Relaxed structures: Co3Cu

The amount of Zn in Co3Cu was varied, by putting it in place of one Cu atom (site 3 of 3) in cells of 36 and 24 atoms. In each cell the atoms and the lattice relaxed.

Zn substituting for Cu (site 3 of 3) in Co3Cu (P3m1), 11.1% Zn, spin-polarized, relaxed in PBEsol (VASP):
{"group": "P31m", "cell": {"a": 4.27, "c": 24.278}, "sites": [["Co", "1a", 0, 0, 0.1723], ["Co", "1a", 0, 0, 0.3346], ["Co", "1a", 0, 0, 0.498], ["Co", "1a", 0, 0, 0.8328], ["Co", "2b", "1/3", "2/3", 0.1723], ["Co", "2b", "1/3", "2/3", 0.3346], ["Co", "2b", "1/3", "2/3", 0.4979], ["Co", "2b", "1/3", "2/3", 0.8331], ["Co", "3c", 0, 0.3332, 0.4155], ["Co", "3c", 0, 0.3348, 0.752], ["Co", "3c", 0, 0.6652, 0.5781], ["Co", "3c", 0, 0.6666, 0.2519], ["Co", "3c", 0, 0.6669, 0.9138], ["Cu", "1a", 0, 0, 0.9996], ["Cu", "2b", "1/3", "2/3", 0.6651], ["Cu", "2b", "1/3", "2/3", 0.9995], ["Cu", "3c", 0, 0.3334, 0.0861], ["Zn", "1a", 0, 0, 0.6651]]}

Zn substituting for Cu (site 3 of 3) in Co3Cu (P3m1), 16.7% Zn, spin-polarized, relaxed in PBEsol (VASP):
24
Lattice="2.4673 0 0 -1.2336 2.1367 0 0 0 48.5485" pbc="T T T"
Cu 0 1.424 2.071
Co 0 0 4.164
Co 1.234 0.712 6.095
Co 0 0 8.101
Co 0 1.424 10.065
Co 0 0 12.062
Co 1.234 0.712 14.006
Zn 0 0 16.145
Co 0 1.424 18.286
Co 0 0 20.243
Co 1.234 0.712 22.202
Cu 0 0 24.282
Cu 0 1.424 26.386
Co 0 0 28.48
Co 1.234 0.712 30.411
Co 0 0 32.417
Co 0 1.424 34.381
Co 0 0 36.384
Co 1.234 0.712 38.332
Cu 0 0 40.42
Co 0 1.424 42.505
Co 0 0 44.471
Co 1.234 0.712 46.434
Cu 0 0 48.515
